OsPBi (Pmn21)

OsPBi was modelled from OsPAs (Pmn21; itself made from OsP2 by substitution) by replacing As by Bi.

Method
We optimised the atoms and lattice with plane-wave PBE, keeping the symmetry. For comparison we relaxed it with the machine-learned potential PET-MAD-S 1.6.

Computing times, on virtual CPUs of a shared Intel Xeon (Granite Rapids) server
Method | k-points | One run
PBE | 13×7×6 | 2.4 min on 1 CPU
r2SCAN+D3(BJ)+SOC | 13×7×6 | 8.5 min on 2 CPUs
PET-MAD-S 1.6 | n/a | under 1 s on 1 CPU
One run is the wall time to compute the 6-atom cell from scratch, at fixed geometry with those k-points, plus any analysis of its bands, orbitals and charges, which differs between methods.

The density of states is a broadened average over interpolated bands, and can be 20% or more from the value at the Fermi level itself. The orbitals' densities at the program's own Fermi level add up to more than the PBE density of states. Two such values in three are over 10% too low, and some by half. The formation energy's elemental references include orthorhombic P.

Structure
The crystal is orthorhombic (Pmn21). Its primitive cell in extended XYZ format, in Å:
6
Lattice="3.1642 0 0 0 -5.7626 0 0 0 -6.4652" pbc="T T T"
P 1.582 -3.178 -5.529
P 0 -2.585 -2.296
Bi 1.582 -5.257 -0.835
Bi 0 -0.506 -4.068
Os 1.582 -3.992 -3.334
Os 0 -1.77 -0.101

Properties
Property | PBE | PET-MAD-S 1.6
Formation energy (eV/atom) | −0.008 | −0.059
Volume per atom (Å³) | 19.65 | 19.33
Bulk modulus (GPa) | 130 | 147
Density of states at E_F (states/eV per atom) | 0.15 | n/a
Shear modulus (GPa) | 82 | 97
Debye temperature from elasticity (K) | 319 | 345

It has no band gap in PBE, and the states at the Fermi level are mainly Os d and Bi p.

Stability
At 0 K, PET-MAD-S 1.6 finds no imaginary vibration in a supercell of 12 atoms.